Computed properties of Cd8S2Se3Te3 (Pm)

The starting structure is that of CdSe (P6_3mc), with 3/8 of the Se replaced by Te and 1/4 of the Se replaced by S in one ordered arrangement.

Method
VASP relaxed the cell in PBE, with PBE PAW potentials (S, Se, Cd, Te), a 450 eV cutoff, Gaussian smearing of 0.02 eV. That geometry also served for the hybrid PBE0@PBE (GPAW). A copy was also relaxed with the machine-learned potential PET-MAD-S 1.6.

Computing times, on virtual CPUs of a shared server
Method | k-points | One run
PBE (VASP) | 3×6×2 | not given
MS2 (GPAW) | 3×6×2 | 7.1 min on 8 CPUs
PBE0@PBE (GPAW) | 2×3×1 | 2 min on 4 CPUs
PET-MAD-S 1.6 | n/a | under 1 s on 1 CPU
One run is the wall time to compute the 16-atom cell from scratch, at fixed geometry with those k-points, plus any analysis of its bands, orbitals and charges, which differs between methods.

Spin-orbit coupling is left out of the properties listed below, though the crystal holds Te. The formation energy's elemental references include the S8 molecule.

Structure
The crystal is monoclinic (Pm). Its primitive cell in extended XYZ format, in Å:
16
Lattice="7.707 0 -0.0022 0 4.4514 0 -0.0042 0 14.5239" pbc="T T T"
S 2.594 0 9.942
S 5.13 0 13.484
Se 1.275 2.226 6.518
Se 5.146 0 6.507
Se 6.395 2.226 10.045
Cd 1.254 2.226 3.821
Cd 2.583 0 7.356
Cd 1.367 2.226 10.642
Cd 2.733 0 14.432
Cd 5.156 0 3.84
Cd 6.407 2.226 7.365
Cd 5.052 0 10.867
Cd 6.261 2.226 14.305
Te 2.58 0 2.753
Te 1.285 2.226 13.472
Te 6.396 2.226 2.661

Properties
Property | Method and value
Band gap (eV) | PBE gives 0.13, PBE0@PBE gives 1.53
Formation energy (eV/atom) | PBE gives −0.537, PET-MAD-S 1.6 gives −0.685
Volume per atom (Å³) | PBE gives 31.14, PET-MAD-S 1.6 gives 30.18
Bulk modulus (GPa) | PET-MAD-S 1.6 gives 45

The PBE gap is so narrow that the bands may be crossed or inverted.

Stability
At 0 K, PET-MAD-S 1.6 finds no imaginary vibration in a supercell of 32 atoms.